Relaxed structures: Co2GaAl

Films of Co2GaAl with (110) faces were cut to different thicknesses. Each has the bulk's composition, and bare surfaces. The in-plane lattice was held at the bulk's, and all atoms relaxed.

Co2GaAl (Fm-3m), relaxed in PBEsol:
{"group": "Fm-3m", "cell": {"a": 5.66}, "sites": [["Al", "4b", 0, 0, 0.5], ["Co", "8c", 0.25, 0.25, 0.25], ["Ga", "4a", 0, 0, 0]]}

The (110) surface of Co2GaAl (Fm-3m), 4.0 Å film, spin-polarized, relaxed in PBEsol:
8
Lattice="4.0021 0 0 0 5.6598 0 0 0 15.0011" pbc="T T F"
Al 2.001 0 6.272
Ga 2.001 2.83 6.267
Co 0 1.454 6.696
Co 0 4.206 6.696
Co 2.001 1.376 8.305
Co 2.001 4.284 8.305
Ga 0 0 8.735
Al 0 2.83 8.729

The (110) surface of Co2GaAl (Fm-3m), 6.0 Å film, relaxed in PBEsol:
12
Lattice="4.0021 0 0 0 5.6598 0 0 0 17.0021" pbc="T T F"
Al 2.001 0 6.42
Ga 2.001 2.83 6.365
Co 0 1.436 6.591
Co 0 4.224 6.591
Ga 0 0 8.501
Co 2.001 1.418 8.501
Al 0 2.83 8.501
Co 2.001 4.242 8.501
Co 0 1.436 10.412
Co 0 4.224 10.412
Al 2.001 0 10.582
Ga 2.001 2.83 10.638

The (110) surface of Co2GaAl (Fm-3m), 8.0 Å film, relaxed in PBEsol:
16
Lattice="4.0021 0 0 0 5.6598 0 0 0 19.0032" pbc="T T F"
Ga 2.001 2.83 6.34
Al 2.001 0 6.385
Co 0 1.438 6.601
Co 0 4.222 6.601
Ga 0 0 8.509
Co 2.001 1.417 8.502
Al 0 2.83 8.525
Co 2.001 4.243 8.502
Al 2.001 0 10.478
Co 0 1.413 10.501
Ga 2.001 2.83 10.494
Co 0 4.247 10.501
Co 2.001 1.392 12.402
Co 2.001 4.268 12.402
Al 0 2.83 12.618
Ga 0 0 12.663

The (110) surface of Co2GaAl (Fm-3m), 10.0 Å film, relaxed in PBEsol:
20
Lattice="4.0021 0 0 0 5.6598 0 0 0 21.0042" pbc="T T F"
Ga 2.001 2.83 6.335
Al 2.001 0 6.382
Co 0 1.44 6.598
Co 0 4.22 6.598
Ga 0 0 8.493
Co 2.001 1.414 8.515
Al 0 2.83 8.511
Co 2.001 4.246 8.515
Al 2.001 0 10.502
Co 0 1.409 10.502
Ga 2.001 2.83 10.502
Co 0 4.251 10.502
Ga 0 0 12.511
Co 2.001 1.414 12.489
Al 0 2.83 12.493
Co 2.001 4.246 12.489
Co 0 1.44 14.406
Co 0 4.22 14.406
Al 2.001 0 14.622
Ga 2.001 2.83 14.669
